Computed properties of Ba4PI2Br3 (Cm)

This crystal was derived from Ba4PI5 (C2/m) by replacing 60% of the I by Br in an ordered pattern.

How was it computed?
Our DFT code relaxed the cell in r2SCAN, with our DFT code's soft PAW datasets, plane waves to 500 eV, Gaussian smearing of 0.02 eV. That geometry also served for the hybrid HSE06 (our DFT code). A copy was also relaxed with PBEsol (our DFT code).

Computing times, on virtual CPUs of a shared Intel Xeon server
Method | k-points | One run
r2SCAN (our DFT code) | 5×3×5 | 4.4 min on 2 CPUs
PBEsol (our DFT code) | 5×3×5 | 4.6 min on 1 CPU
r2SCAN+D3(BJ)-ATM+SOC (our DFT code) | 5×3×5 | 5.9 min on 4 CPUs
r2SCAN0 (VASP) | 3×2×3 | not given
HSE06 (our DFT code) | 3×2×3 | 3 min on 2 CPUs
One run is the wall time to compute the 10-atom cell from scratch, at fixed geometry with those k-points, plus any analysis of its bands, orbitals and charges, which differs between methods.

Spin-orbit coupling is left out of the properties listed below, though the crystal holds I. The formation energy's elemental references include the Br2 molecule, the I2 molecule and orthorhombic P.

Where are the atoms?
The crystal is monoclinic, Cm (No. 8), with a = 21.214 Å, b = 4.858 Å, c = 9.024 Å, β = 111.6°. Its sites are P 2a (0.9988, 0, 0.995); Br 2a (0.0017, 0, 0.497), 2a (0.6663, 0, 0.892), 2a (0.3374, 0, 0.617); I 2a (0.3281, 0, 0.120), 2a (0.6762, 0, 0.419); Ba 2a (0.8293, 0, 0.838), 2a (0.1619, 0, 0.132), 2a (0.5009, 0, 0.236), 2a (0.4995, 0, 0.754).

What does the calculation predict?
Property | Method and value
Band gap (eV) | r2SCAN gives 1.95, HSE06 gives 2.42, PBEsol gives 1.55
Formation energy (eV/atom) | r2SCAN gives −2.194, PBEsol gives −1.950
Volume per atom (Å³) | r2SCAN gives 43.24, PBEsol gives 41.03
Bulk modulus (GPa) | PBEsol gives 16

In r2SCAN the valence edge is mainly P p; the conduction edge is mainly Ba d. r2SCAN0 typically makes a semiconductor's gap 0.7 eV too wide. The hybrid r2SCAN0 in the program VASP disagrees on the band gap, giving 3.29 eV.

What is known of its stability?
At 0 K, r2SCAN finds a vibration that is very soft or unstable.